Trigonal PtNi2Cu2Al5 from first principles

The starting structure is that of Cu2Al3 (P-3m1), with 1/6 of the Al replaced by Pt and 1/2 of the Cu replaced by Ni in one ordered arrangement.

Method
The geometry is from LDA (VASP, 500 eV cutoff) under symmetry constraints. Values from the machine-learned potential SevenNet-l3i5 follow a separate relaxation.

Computing times, on virtual CPUs of a shared server
Method | k-points | One run
LDA (VASP) | 9×9×3 | not given
SCAN (GPAW) | 9×9×3 | 3.4 min on 4 CPUs
SevenNet-l3i5 | n/a | under 1 s on 1 CPU
One run is the wall time to compute the 10-atom cell from scratch, at fixed geometry with those k-points, plus any analysis of its bands, orbitals and charges, which differs between methods.

The density of states is a broadened average over interpolated bands, and can be 20% or more from the value at the Fermi level itself. The properties listed below are for a state with no moment on Ni.

Structure
The crystal is trigonal (P3m1). Its primitive cell in extended XYZ format, in Å:
10
Lattice="3.9726 0 0 -1.9863 3.4403 0 0 0 10.0485" pbc="T T T"
Al 0 2.294 9.24
Al 1.986 1.147 1.965
Al 0 0 3.359
Al 0 2.294 5.047
Al 1.986 1.147 6.882
Ni 1.986 1.147 4.352
Ni 0 0 5.709
Cu 0 0 0.822
Cu 1.986 1.147 9.666
Pt 0 0 8.225

Stability
At 0 K, LDA finds no imaginary vibration at the zone centre, though SevenNet-l3i5 finds it unstable, with imaginary vibration in a supercell of 40 atoms (down to 35i cm⁻¹).

Properties
Property | LDA | SevenNet-l3i5
Formation energy (eV/atom) | −0.520 | −0.510
Volume per atom (Å³) | 13.73 | 14.42
Bulk modulus (GPa) | 145 | 135
Density of states at E_F (states/eV per atom) | 0.32 | n/a
Shear modulus (GPa) | 68 | 37
Debye temperature from elasticity (K) | 436 | 326
Highest phonon at Γ (cm⁻¹) | 398 | 380

It has no band gap in LDA. The force field EAM disagrees on the bulk modulus, giving 85 GPa.